Relaxed structures: GeZr2O6

In GeZr2O6, a fraction x of the Zr atoms was replaced by Sn. Every composition used one cell of 9 atoms with 2 of these sites, and the atoms and the lattice relaxed.

GeZr2O6 (Cm), relaxed in BEEF-vdW (VASP):
{"group": "Cm", "cell": {"a": 14.814, "b": 3.183, "c": 4.93, "beta": 90.72}, "sites": [["Ge", "2a", 0.1591, 0.5, 0.0217], ["O", "2a", 0.0672, 0.5, 0.2841], ["O", "2a", 0.1015, 0, 0.8211], ["O", "2a", 0.216, 0, 0.1981], ["O", "2a", 0.266, 0.5, 0.8098], ["O", "2a", 0.4007, 0.5, 0.1971], ["O", "2a", 0.4393, 0, 0.6789], ["Zr", "2a", 0.0085, 0, 0.5], ["Zr", "2a", 0.3416, 0, 0.9892]]}

GeZrSnO6 (Cm), relaxed in PBEsol (our DFT code):
{"group": "Cm", "cell": {"a": 14.607, "b": 3.108, "c": 4.838, "beta": 91.56}, "sites": [["Ge", "2a", 0.3404, 0, 0.9725], ["O", "2a", 0.0631, 0.5, 0.3213], ["O", "2a", 0.0969, 0, 0.8175], ["O", "2a", 0.236, 0, 0.2035], ["O", "2a", 0.2806, 0.5, 0.791], ["O", "2a", 0.3979, 0.5, 0.1697], ["O", "2a", 0.4306, 0, 0.7063], ["Sn", "2a", 0.1613, 0.5, 0.0195], ["Zr", "2a", 0.4932, 0.5, 0.4988]]}

GeZrSnO6 (Cm), relaxed in BEEF-vdW (VASP):
{"group": "Cm", "cell": {"a": 14.798, "b": 3.153, "c": 4.894, "beta": 91.67}, "sites": [["Ge", "2a", 0.3406, 0, 0.9704], ["O", "2a", 0.0629, 0.5, 0.3235], ["O", "2a", 0.0967, 0, 0.8194], ["O", "2a", 0.2362, 0, 0.2028], ["O", "2a", 0.2803, 0.5, 0.7913], ["O", "2a", 0.3986, 0.5, 0.1691], ["O", "2a", 0.4304, 0, 0.7039], ["Sn", "2a", 0.1611, 0.5, 0.021], ["Zr", "2a", 0.4931, 0.5, 0.4986]]}
